Relaxed structures: NbReS2Te2

In NbReS2Te2, every Nb atom was replaced by V, Zr or W. Each began in the structure of NbReS2Te2, and the atoms and the lattice relaxed within its symmetry.

NbReS2Te2 (P-6m2), unstable to distortion according to a learned potential, relaxed in rev-vdW-DF2 (VASP):
{"group": "P-6m2", "cell": {"a": 3.408, "c": 13.125}, "sites": [["Nb", "1e", "2/3", "1/3", 0], ["Re", "1d", "1/3", "2/3", 0.5], ["S", "2i", "2/3", "1/3", 0.3915], ["Te", "2h", "1/3", "2/3", 0.1506]]}

VReS2Te2 (P-6m2), spin-polarized, unstable to distortion according to a learned potential, relaxed in rev-vdW-DF2 (VASP):
{"group": "P-6m2", "cell": {"a": 3.392, "c": 12.84}, "sites": [["Re", "1d", "1/3", "2/3", 0.5], ["S", "2i", "2/3", "1/3", 0.3888], ["Te", "2h", "1/3", "2/3", 0.1411], ["V", "1e", "2/3", "1/3", 0]]}

ZrReS2Te2 (P-6m2), unstable to distortion according to a learned potential, relaxed in rev-vdW-DF2 (VASP):
{"group": "P-6m2", "cell": {"a": 3.393, "c": 13.637}, "sites": [["Re", "1d", "1/3", "2/3", 0.5], ["S", "2i", "2/3", "1/3", 0.3955], ["Te", "2h", "1/3", "2/3", 0.1608], ["Zr", "1e", "2/3", "1/3", 0]]}

VReS2Te2 (P-6m2), held on the lattice of NbReS2Te2, spin-polarized, relaxed in rev-vdW-DF2 (VASP):
{"group": "P-6m2", "cell": {"a": 3.408, "c": 13.125}, "sites": [["Re", "1d", "1/3", "2/3", 0.5], ["S", "2i", "2/3", "1/3", 0.3916], ["Te", "2h", "1/3", "2/3", 0.138], ["V", "1e", "2/3", "1/3", 0]]}
